Co2RhAl (Immm)

This crystal was derived from Co2NiAl (C2/m; itself made from Al by substitution) by replacing Ni by Rh.

How was it computed?
PBEsol: plane-wave DFT (VASP), gave the structure
PET-OMat-S: machine-learned potential, relaxed for itself

Computing times, on virtual CPUs of a shared server
Method | k-points | One run
PBEsol (VASP) | 15×15×9 | 3 min on 6 CPUs
PET-OMat-S | n/a | under 1 s on 1 CPU
One run is the wall time to compute the 4-atom cell from scratch, at fixed geometry with those k-points, plus any analysis of its bands, orbitals and charges, which differs between methods.

The cell's proportions changed by 30% as it relaxed. The plasma energy is the unscreened one, from the bands' slopes on the Fermi surface, which was sampled on a fine grid of its own, and not on the k-mesh. It is not the plasmon's energy, which is shifted by transitions between bands. Among metals that have been measured, Drude fits to optical data mostly come within 10% of such values for simple and noble metals. They are up to about 40% lower for transition metals and their compounds, and lower still for strongly correlated ones. The mean over directions is a root mean square. Bulk Co2RhAl was computed with parallel spins. At its relaxed geometry under PBEsol, the lower of two antiparallel starts ends about 60 meV per magnetic atom higher, and no other order was tried.

Where are the atoms?
The crystal is orthorhombic (Immm). Its primitive cell in fractional coordinates:
a, b, c = 4.849, 4.849, 4.045 Å; α, β, γ = 114.65°, 114.65°, 33.95°
Al 0.5 0.5 0.5
Co 0.7578 0.7578 0.2578
Co 0.2422 0.2422 0.7422
Rh 0 0 0

What is known of its stability?
At 0 K, PET-OMat-S finds no imaginary vibration in a supercell of 64 atoms.

What does the calculation predict?
Method | Formation energy (eV/atom) | Spin moment per atom (μB) | Volume per atom (Å³) | Drude plasma energy (mean over directions), in eV
PBEsol | −0.285 | 0.87 | 11.95 | 4.78
PET-OMat-S | −0.314 | n/a | 12.40 | n/a

It has no band gap in PBEsol, and the states at the Fermi level are mainly Co d.